Relaxed structures: SnS2

In a sheet of SnS2, every Sn atom was replaced by V or Ta. Each began in the structure of SnS2, and the atoms and the in-plane lattice relaxed within its symmetry.

A sheet of VS2, spin-polarized, relaxed in PBE (GPAW):
3
Lattice="3.1913 0 0 -1.5957 2.7638 0 0 0 15.8438" pbc="T T F"
S 0 1.843 6.449
V 0 0 7.922
S 1.596 0.921 9.395

A sheet of VS2, held on the lattice of SnS2, spin-polarized, relaxed in PBE (GPAW):
3
Lattice="3.6945 0 0 -1.8473 3.1995 0 0 0 15.9563" pbc="T T F"
S 0 2.133 6.751
V 0 0 7.978
S 1.847 1.067 9.205
